Mo2WS5Se (P3m1)

Mo2WS5Se was derived from Mo2ReS5Se (P3m1; itself made from MoS2 by substitution) by replacing Re by W.

The geometry is from PBE+D3(BJ) (GPAW, 550 eV cutoff) under symmetry constraints. Single-point runs followed with r2SCAN (VASP).

Computing times, on virtual CPUs of a shared server
Method | k-points | One run
PBE+D3(BJ) (GPAW) | 12×12×2 | 2.1 min on 4 CPUs
r2SCAN (VASP) | 12×12×2 | not given
One run is the wall time to compute the 9-atom cell from scratch, at fixed geometry with those k-points, plus any analysis of its bands, orbitals and charges, which differs between methods.

Spin-orbit coupling is left out of the properties listed below, though the crystal holds W. The formation energy's elemental references include the S8 molecule. In PBE+D3(BJ), the conduction edge lies off the points of symmetry and was only roughly located, which at times puts the electron mass 10% or more off.

Band gap (eV): PBE+D3(BJ) gives 0.72, r2SCAN gives 0.85
Formation energy (eV/atom): PBE+D3(BJ) gives −0.940
Volume per atom (Å³): PBE+D3(BJ) gives 17.62
Harmonic-mean electron mass (m_e): PBE+D3(BJ) gives 0.580
Harmonic-mean hole mass (m_e): PBE+D3(BJ) gives 0.77

In PBE+D3(BJ) the gap is indirect; the valence edge is mainly Mo d and S p.

The crystal is trigonal (P3m1). Its primitive cell in extended XYZ format, in Å:
9
Lattice="2.7484 0 -1.5868 -2.7484 0 -1.5868 0 18.1796 0" pbc="T T T"
S 0 10.494 0
S 0 13.63 0
S 0.916 1.666 -1.587
S -0.916 4.509 -1.587
S -0.916 7.622 -1.587
Se 0.916 16.58 -1.587
Mo 0 0.123 0
Mo 0.916 6.068 -1.587
W -0.916 12.063 -1.587

W has 6 S at 2.41 Å.